Relaxed structures: Co3Ni2Si10

A uniaxial stress strained Co3Ni2Si10 along [010]. Positive strain is tensile. Indices refer to the conventional cell of the ordered crystal (C2/m). On the cubic axes of the simpler crystal in which Co and Ni aren't told apart, [010] is of the type <110>. The atoms and the rest of the lattice relaxed, so that the only stress is the imposed one.

Co3Ni2Si10 (C2/m), relaxed in PBE (VASP):
{"group": "C2/m", "cell": {"a": 12.606, "b": 3.799, "c": 9.321, "beta": 119.56}, "sites": [["Co", "2a", 0, 0, 0], ["Co", "4i", 0.1, 0.5, 0.4014], ["Ni", "4i", 0.2006, 0, 0.8018], ["Si", "4i", 0.0027, 0, 0.2515], ["Si", "4i", 0.0976, 0.5, 0.1512], ["Si", "4i", 0.0985, 0.5, 0.6478], ["Si", "4i", 0.1973, 0, 0.0496], ["Si", "4i", 0.2007, 0, 0.5488]]}

Co3Ni2Si10 (C2/m), -1% uniaxial strain along [010], relaxed in PBE (VASP):
{"group": "C2/m", "cell": {"a": 12.626, "b": 3.761, "c": 9.339, "beta": 119.26}, "sites": [["Co", "2a", 0, 0, 0], ["Co", "4i", 0.1, 0.5, 0.4014], ["Ni", "4i", 0.2006, 0, 0.8017], ["Si", "4i", 0.0021, 0, 0.2507], ["Si", "4i", 0.0979, 0.5, 0.6469], ["Si", "4i", 0.0983, 0.5, 0.1519], ["Si", "4i", 0.1966, 0, 0.0487], ["Si", "4i", 0.2013, 0, 0.5497]]}

Co3Ni2Si10 (C2/m), +1% uniaxial strain along [010], relaxed in PBE (VASP):
{"group": "C2/m", "cell": {"a": 12.593, "b": 3.837, "c": 9.301, "beta": 119.83}, "sites": [["Co", "2a", 0, 0, 0], ["Co", "4i", 0.1, 0.5, 0.4015], ["Ni", "4i", 0.2006, 0, 0.8019], ["Si", "4i", 0.0032, 0, 0.2523], ["Si", "4i", 0.097, 0.5, 0.1505], ["Si", "4i", 0.0991, 0.5, 0.6487], ["Si", "4i", 0.1978, 0, 0.0506], ["Si", "4i", 0.2003, 0, 0.5481]]}

Co3Ni2Si10 (C2/m), +2% uniaxial strain along [010], relaxed in PBE (VASP):
{"group": "C2/m", "cell": {"a": 12.583, "b": 3.875, "c": 9.282, "beta": 120.08}, "sites": [["Co", "2a", 0, 0, 0], ["Co", "4i", 0.1, 0.5, 0.4015], ["Ni", "4i", 0.2007, 0, 0.802], ["Si", "4i", 0.0036, 0, 0.2529], ["Si", "4i", 0.0966, 0.5, 0.1498], ["Si", "4i", 0.0995, 0.5, 0.6495], ["Si", "4i", 0.1982, 0, 0.0514], ["Si", "4i", 0.1999, 0, 0.5474]]}

Co3Ni2Si10 (C2/m), +2% uniaxial strain along [010], other dimensions held, relaxed in PBE (VASP):
{"group": "C2/m", "cell": {"a": 12.607, "b": 3.875, "c": 9.321, "beta": 119.56}, "sites": [["Co", "2a", 0, 0, 0], ["Co", "4i", 0.1, 0.5, 0.4014], ["Ni", "4i", 0.2006, 0, 0.8018], ["Si", "4i", 0.0037, 0, 0.253], ["Si", "4i", 0.0965, 0.5, 0.1497], ["Si", "4i", 0.0994, 0.5, 0.6493], ["Si", "4i", 0.1983, 0, 0.0514], ["Si", "4i", 0.1997, 0, 0.5472]]}
